Relaxed structures: SrPtGa6

One point defect at a time was put into SrPtGa6: Pt-on-Ga antisite (5-fold site); Ga vacancy (9-fold site); H interstitial. The perfect cell has 32 atoms. Its lattice was held, and the atoms relaxed.

A neutral Pt-on-Ga antisite (5-fold site) in SrPtGa6 (P4/mmm), 32-atom cell, relaxed in r2SCAN:
{"group": "I4mm", "cell": {"a": 8.776, "c": 16.147}, "sites": [["Ga", "2a", 0, 0, 0.1775], ["Ga", "2a", 0, 0, 0.6737], ["Ga", "2a", 0, 0, 0.8266], ["Ga", "4b", 0, 0.5, 0.1741], ["Ga", "4b", 0, 0.5, 0.3276], ["Ga", "8d", 0, 0.243, 0.4142], ["Ga", "8d", 0, 0.2499, 0.0842], ["Ga", "8d", 0, 0.2511, 0.9147], ["Ga", "8d", 0, 0.2512, 0.5841], ["Pt", "2a", 0, 0, 0.3299], ["Pt", "8c", 0.2497, 0.2497, 0], ["Sr", "8c", 0.2488, 0.2488, 0.25]]}

A neutral Pt-on-Ga antisite (5-fold site) in SrPtGa6 (P4/mmm), 32-atom cell, relaxed in PBEsol:
{"group": "I4mm", "cell": {"a": 8.723, "c": 16.116}, "sites": [["Ga", "2a", 0, 0, 0.1781], ["Ga", "2a", 0, 0, 0.674], ["Ga", "2a", 0, 0, 0.826], ["Ga", "4b", 0, 0.5, 0.1746], ["Ga", "4b", 0, 0.5, 0.3271], ["Ga", "8d", 0, 0.2437, 0.4136], ["Ga", "8d", 0, 0.2496, 0.0849], ["Ga", "8d", 0, 0.251, 0.9143], ["Ga", "8d", 0, 0.2511, 0.5843], ["Pt", "2a", 0, 0, 0.3297], ["Pt", "8c", 0.2495, 0.2495, 0], ["Sr", "8c", 0.2489, 0.2489, 0.2501]]}

A neutral Ga vacancy (9-fold site) in SrPtGa6 (P4/mmm), 32-atom cell, relaxed in r2SCAN:
{"group": "Imm2", "cell": {"a": 8.776, "b": 8.776, "c": 16.147}, "sites": [["Ga", "2a", 0, 0, 0.0839], ["Ga", "2a", 0, 0, 0.5696], ["Ga", "2a", 0, 0, 0.9142], ["Ga", "2b", 0, 0.5, 0.0879], ["Ga", "2b", 0, 0.5, 0.4132], ["Ga", "2b", 0, 0.5, 0.5842], ["Ga", "2b", 0, 0.5, 0.9135], ["Ga", "4d", 0, 0.2438, 0.3302], ["Ga", "4d", 0, 0.2461, 0.6732], ["Ga", "4d", 0, 0.2476, 0.1759], ["Ga", "4d", 0, 0.2493, 0.8269], ["Ga", "8e", 0.2446, 0.2426, 0.4161], ["Ga", "8e", 0.2487, 0.2518, 0.5846], ["Pt", "4c", 0.2406, 0.5, 0.0036], ["Pt", "4c", 0.2496, 0.5, 0.498], ["Sr", "4c", 0.2467, 0.5, 0.7498], ["Sr", "4c", 0.2491, 0.5, 0.2502]]}

A neutral Ga vacancy (9-fold site) in SrPtGa6 (P4/mmm), 32-atom cell, relaxed in PBEsol:
{"group": "Imm2", "cell": {"a": 8.723, "b": 8.723, "c": 16.116}, "sites": [["Ga", "2a", 0, 0, 0.0843], ["Ga", "2a", 0, 0, 0.5678], ["Ga", "2a", 0, 0, 0.9137], ["Ga", "2b", 0, 0.5, 0.0896], ["Ga", "2b", 0, 0.5, 0.4124], ["Ga", "2b", 0, 0.5, 0.5843], ["Ga", "2b", 0, 0.5, 0.9124], ["Ga", "4d", 0, 0.2385, 0.3311], ["Ga", "4d", 0, 0.2441, 0.6729], ["Ga", "4d", 0, 0.247, 0.1774], ["Ga", "4d", 0, 0.2488, 0.8257], ["Ga", "8e", 0.246, 0.2429, 0.4158], ["Ga", "8e", 0.2499, 0.2517, 0.5852], ["Pt", "4c", 0.2388, 0.5, 0.0034], ["Pt", "4c", 0.2497, 0.5, 0.498], ["Sr", "4c", 0.2454, 0.5, 0.7491], ["Sr", "4c", 0.2481, 0.5, 0.2509]]}

A neutral H interstitial in SrPtGa6 (P4/mmm), 32-atom cell, relaxed in r2SCAN:
33
Lattice="0 8.7762 0 -8.7762 0 0 4.3881 4.3881 8.0734" pbc="T T T"
Sr -4.403 4.409 0.018
Sr -0.003 4.373 0.048
Sr -4.403 8.755 0.018
Sr -0.003 8.791 0.048
Ga -6.526 2.194 1.24
H 0.446 2.194 1.249
Ga -2.394 2.194 1.255
Ga -6.62 6.582 1.28
Ga -2.237 6.582 1.286
Ga -6.566 4.376 2.712
Ga -2.207 4.396 2.707
Ga -4.455 6.582 2.727
Ga -0.017 6.582 2.7
Ga -6.566 8.789 2.712
Ga -2.207 8.768 2.707
Ga -4.437 2.194 2.784
Ga -0.334 2.194 2.837
Pt -4.386 4.395 4.095
Pt 0.009 4.371 4.051
Pt -4.386 8.77 4.095
Pt 0.009 8.793 4.051
Ga -2.187 4.377 5.437
Ga 2.185 4.393 5.441
Ga 0.044 6.582 5.405
Ga -2.187 8.788 5.437
Ga 2.185 8.772 5.441
Ga -4.365 6.582 5.463
Ga -4.36 10.97 5.475
Ga 0.051 10.97 5.491
Ga -2.14 6.582 6.832
Ga 2.204 6.582 6.871
Ga -2.184 10.97 6.889
Ga 2.23 10.97 6.89

A neutral H interstitial in SrPtGa6 (P4/mmm), 32-atom cell, relaxed in PBEsol:
33
Lattice="0 8.7232 0 -8.7232 0 0 4.3616 4.3616 8.0579" pbc="T T T"
Sr -4.376 4.38 0.024
Sr -0.004 4.354 0.043
Sr -4.376 8.705 0.024
Sr -0.004 8.73 0.043
Ga -6.49 2.181 1.24
Ga -2.351 2.181 1.247
H 0.393 2.181 1.169
Ga -6.577 6.542 1.275
Ga -2.219 6.542 1.277
Ga -6.536 4.346 2.701
Ga -2.192 4.369 2.696
Ga -4.417 6.542 2.712
Ga -0.019 6.542 2.693
Ga -6.536 8.739 2.701
Ga -2.192 8.716 2.696
Ga -4.398 2.181 2.768
Ga -0.273 2.181 2.825
Pt 0.007 4.349 4.053
Pt -4.362 4.367 4.083
Pt -4.362 8.718 4.082
Pt 0.007 8.736 4.053
Ga -2.176 4.349 5.436
Ga 2.175 4.361 5.441
Ga 0.037 6.542 5.41
Ga -2.176 8.736 5.436
Ga 2.175 8.723 5.441
Ga -4.34 6.542 5.455
Ga -4.339 10.904 5.47
Ga 0.041 10.904 5.498
Ga -2.135 6.542 6.835
Ga 2.192 6.542 6.867
Ga -2.176 10.904 6.888
Ga 2.213 10.904 6.888
